Relaxed structures: GaP

Biaxial strain was applied to GaP in the (11-20) plane. Positive strain is tensile. The atoms and the rest of the lattice relaxed, so that the only stress is the imposed one.

GaP (R-3m), relaxed in PBE+D4 (CP2K):
{"group": "R-3m", "cell": {"a": 3.834, "c": 19.054}, "sites": [["Ga", "6c", 0, 0, 0.4354], ["P", "6c", 0, 0, 0.0575]]}

GaP (R-3m), -1% biaxial strain in the (11-20) plane, relaxed in PBEsol (our DFT code):
{"group": "C2/m", "cell": {"a": 6.567, "b": 3.85, "c": 6.663, "beta": 109.18}, "sites": [["Ga", "4i", 0.0638, 0.5, 0.6928], ["P", "4i", 0.0571, 0, 0.1743]]}

GaP (R-3m), -1% biaxial strain in the (11-20) plane, relaxed in r2SCAN (our DFT code):
{"group": "C2/m", "cell": {"a": 6.588, "b": 3.86, "c": 6.68, "beta": 109.19}, "sites": [["Ga", "4i", 0.0639, 0.5, 0.6928], ["P", "4i", 0.057, 0, 0.1739]]}

GaP (R-3m), -1% biaxial strain in the (11-20) plane, relaxed in PBE+D4 (CP2K):
{"group": "C2/m", "cell": {"a": 6.574, "b": 3.854, "c": 6.659, "beta": 109.21}, "sites": [["Ga", "4i", 0.0641, 0.5, 0.6939], ["P", "4i", 0.0569, 0, 0.1735]]}

GaP (R-3m), -0.5% biaxial strain in the (11-20) plane, relaxed in PBEsol (our DFT code):
{"group": "C2/m", "cell": {"a": 6.601, "b": 3.84, "c": 6.697, "beta": 109.18}, "sites": [["Ga", "4i", 0.0641, 0.5, 0.6927], ["P", "4i", 0.0574, 0, 0.1739]]}

GaP (R-3m), -0.5% biaxial strain in the (11-20) plane, relaxed in r2SCAN (our DFT code):
{"group": "C2/m", "cell": {"a": 6.621, "b": 3.851, "c": 6.713, "beta": 109.19}, "sites": [["Ga", "4i", 0.0641, 0.5, 0.6928], ["P", "4i", 0.0573, 0, 0.1735]]}

GaP (R-3m), +0.5% biaxial strain in the (11-20) plane, relaxed in PBEsol (our DFT code):
{"group": "C2/m", "cell": {"a": 6.667, "b": 3.821, "c": 6.764, "beta": 109.18}, "sites": [["Ga", "4i", 0.0643, 0.5, 0.6926], ["P", "4i", 0.0582, 0, 0.173]]}

GaP (R-3m), +0.5% biaxial strain in the (11-20) plane, relaxed in r2SCAN (our DFT code):
{"group": "C2/m", "cell": {"a": 6.687, "b": 3.833, "c": 6.781, "beta": 109.19}, "sites": [["Ga", "4i", 0.0643, 0.5, 0.6927], ["P", "4i", 0.0581, 0, 0.1726]]}

GaP (R-3m), +0.5% biaxial strain in the (11-20) plane, relaxed in PBE+D4 (CP2K):
{"group": "C2/m", "cell": {"a": 6.674, "b": 3.825, "c": 6.76, "beta": 109.21}, "sites": [["Ga", "4i", 0.0639, 0.5, 0.6938], ["P", "4i", 0.0586, 0, 0.1721]]}

GaP (R-3m), +1% biaxial strain in the (11-20) plane, relaxed in PBEsol (our DFT code):
{"group": "C2/m", "cell": {"a": 6.7, "b": 3.812, "c": 6.798, "beta": 109.18}, "sites": [["Ga", "4i", 0.0644, 0.5, 0.6926], ["P", "4i", 0.0586, 0, 0.1726]]}

GaP (R-3m), +1% biaxial strain in the (11-20) plane, relaxed in r2SCAN (our DFT code):
{"group": "C2/m", "cell": {"a": 6.721, "b": 3.825, "c": 6.815, "beta": 109.19}, "sites": [["Ga", "4i", 0.0643, 0.5, 0.6926], ["P", "4i", 0.0584, 0, 0.1722]]}

GaP (R-3m), +1% biaxial strain in the (11-20) plane, relaxed in PBE+D4 (CP2K):
{"group": "C2/m", "cell": {"a": 6.707, "b": 3.816, "c": 6.793, "beta": 109.21}, "sites": [["Ga", "4i", 0.0646, 0.5, 0.6939], ["P", "4i", 0.0585, 0, 0.1717]]}

GaP (R-3m), +1% biaxial strain in the (11-20) plane, other dimensions held, relaxed in PBEsol (our DFT code):
{"group": "C2/m", "cell": {"a": 6.7, "b": 3.83, "c": 6.798, "beta": 109.18}, "sites": [["Ga", "4i", 0.0644, 0.5, 0.6927], ["P", "4i", 0.0583, 0, 0.1727]]}

GaP (R-3m), +1% biaxial strain in the (11-20) plane, other dimensions held, relaxed in r2SCAN (our DFT code):
{"group": "C2/m", "cell": {"a": 6.721, "b": 3.842, "c": 6.815, "beta": 109.19}, "sites": [["Ga", "4i", 0.0643, 0.5, 0.6928], ["P", "4i", 0.0582, 0, 0.1723]]}

GaP (R-3m), +1% biaxial strain in the (11-20) plane, other dimensions held, relaxed in PBE+D4 (CP2K):
{"group": "C2/m", "cell": {"a": 6.707, "b": 3.834, "c": 6.793, "beta": 109.21}, "sites": [["Ga", "4i", 0.0635, 0.5, 0.693], ["P", "4i", 0.0589, 0, 0.1719]]}
